Relaxed structures: FePd7

Biaxial strain was applied to FePd7 in the (110) plane. Positive strain is tensile. The atoms and the rest of the lattice relaxed, so that the only stress is the imposed one.

FePd7 (Fm-3m), spin-polarized, relaxed in LDA (our DFT code):
{"group": "Fm-3m", "cell": {"a": 7.633}, "sites": [["Fe", "4a", 0, 0, 0], ["Pd", "4b", 0, 0, 0.5], ["Pd", "24d", 0, 0.25, 0.25]]}

FePd7 (Fm-3m), +0.75% biaxial strain in the (110) plane, spin-polarized, relaxed in PBEsol (VASP):
{"group": "Immm", "cell": {"a": 5.411, "b": 5.489, "c": 7.762}, "sites": [["Fe", "2a", 0, 0, 0], ["Pd", "2b", 0, 0.5, 0.5], ["Pd", "2c", 0, 0, 0.5], ["Pd", "2d", 0, 0.5, 0], ["Pd", "8k", 0.25, 0.25, 0.25]]}

FePd7 (Fm-3m), +0.75% biaxial strain in the (110) plane, spin-polarized, relaxed in LDA (our DFT code):
{"group": "Immm", "cell": {"a": 5.359, "b": 5.437, "c": 7.69}, "sites": [["Fe", "2a", 0, 0, 0], ["Pd", "2b", 0, 0.5, 0.5], ["Pd", "2c", 0, 0, 0.5], ["Pd", "2d", 0, 0.5, 0], ["Pd", "8k", 0.25, 0.25, 0.25]]}

FePd7 (Fm-3m), +0.75% biaxial strain in the (110) plane, spin-polarized, relaxed in r2SCAN (our DFT code):
{"group": "Immm", "cell": {"a": 5.461, "b": 5.539, "c": 7.834}, "sites": [["Fe", "2a", 0, 0, 0], ["Pd", "2b", 0, 0.5, 0.5], ["Pd", "2c", 0, 0, 0.5], ["Pd", "2d", 0, 0.5, 0], ["Pd", "8k", 0.25, 0.25, 0.25]]}

FePd7 (Fm-3m), +1.5% biaxial strain in the (110) plane, spin-polarized, relaxed in PBEsol (VASP):
{"group": "Immm", "cell": {"a": 5.378, "b": 5.529, "c": 7.82}, "sites": [["Fe", "2a", 0, 0, 0], ["Pd", "2b", 0, 0.5, 0.5], ["Pd", "2c", 0, 0, 0.5], ["Pd", "2d", 0, 0.5, 0], ["Pd", "8k", 0.25, 0.25, 0.25]]}

FePd7 (Fm-3m), +1.5% biaxial strain in the (110) plane, spin-polarized, relaxed in LDA (our DFT code):
{"group": "Immm", "cell": {"a": 5.326, "b": 5.478, "c": 7.747}, "sites": [["Fe", "2a", 0, 0, 0], ["Pd", "2b", 0, 0.5, 0.5], ["Pd", "2c", 0, 0, 0.5], ["Pd", "2d", 0, 0.5, 0], ["Pd", "8k", 0.25, 0.25, 0.25]]}

FePd7 (Fm-3m), +1.5% biaxial strain in the (110) plane, spin-polarized, relaxed in r2SCAN (our DFT code):
{"group": "Immm", "cell": {"a": 5.427, "b": 5.581, "c": 7.892}, "sites": [["Fe", "2a", 0, 0, 0], ["Pd", "2b", 0, 0.5, 0.5], ["Pd", "2c", 0, 0, 0.5], ["Pd", "2d", 0, 0.5, 0], ["Pd", "8k", 0.25, 0.25, 0.25]]}

FePd7 (Fm-3m), +2.25% biaxial strain in the (110) plane, spin-polarized, relaxed in PBEsol (VASP):
{"group": "Immm", "cell": {"a": 5.349, "b": 5.57, "c": 7.878}, "sites": [["Fe", "2a", 0, 0, 0], ["Pd", "2b", 0, 0.5, 0.5], ["Pd", "2c", 0, 0, 0.5], ["Pd", "2d", 0, 0.5, 0], ["Pd", "8k", 0.25, 0.25, 0.25]]}

FePd7 (Fm-3m), +2.25% biaxial strain in the (110) plane, spin-polarized, relaxed in LDA (our DFT code):
{"group": "Immm", "cell": {"a": 5.296, "b": 5.518, "c": 7.804}, "sites": [["Fe", "2a", 0, 0, 0], ["Pd", "2b", 0, 0.5, 0.5], ["Pd", "2c", 0, 0, 0.5], ["Pd", "2d", 0, 0.5, 0], ["Pd", "8k", 0.25, 0.25, 0.25]]}

FePd7 (Fm-3m), +2.25% biaxial strain in the (110) plane, spin-polarized, relaxed in r2SCAN (our DFT code):
{"group": "Immm", "cell": {"a": 5.397, "b": 5.622, "c": 7.95}, "sites": [["Fe", "2a", 0, 0, 0], ["Pd", "2b", 0, 0.5, 0.5], ["Pd", "2c", 0, 0, 0.5], ["Pd", "2d", 0, 0.5, 0], ["Pd", "8k", 0.25, 0.25, 0.25]]}

FePd7 (Fm-3m), +2.25% biaxial strain in the (110) plane, other dimensions held, spin-polarized, relaxed in PBEsol (VASP):
{"group": "Immm", "cell": {"a": 5.448, "b": 5.57, "c": 7.878}, "sites": [["Fe", "2a", 0, 0, 0], ["Pd", "2b", 0, 0.5, 0.5], ["Pd", "2c", 0, 0, 0.5], ["Pd", "2d", 0, 0.5, 0], ["Pd", "8k", 0.25, 0.25, 0.25]]}

FePd7 (Fm-3m), +2.25% biaxial strain in the (110) plane, other dimensions held, spin-polarized, relaxed in LDA (our DFT code):
{"group": "Immm", "cell": {"a": 5.397, "b": 5.518, "c": 7.804}, "sites": [["Fe", "2a", 0, 0, 0], ["Pd", "2b", 0, 0.5, 0.5], ["Pd", "2c", 0, 0, 0.5], ["Pd", "2d", 0, 0.5, 0], ["Pd", "8k", 0.25, 0.25, 0.25]]}

FePd7 (Fm-3m), +2.25% biaxial strain in the (110) plane, other dimensions held, spin-polarized, relaxed in r2SCAN (our DFT code):
{"group": "Immm", "cell": {"a": 5.498, "b": 5.622, "c": 7.95}, "sites": [["Fe", "2a", 0, 0, 0], ["Pd", "2b", 0, 0.5, 0.5], ["Pd", "2c", 0, 0, 0.5], ["Pd", "2d", 0, 0.5, 0], ["Pd", "8k", 0.25, 0.25, 0.25]]}
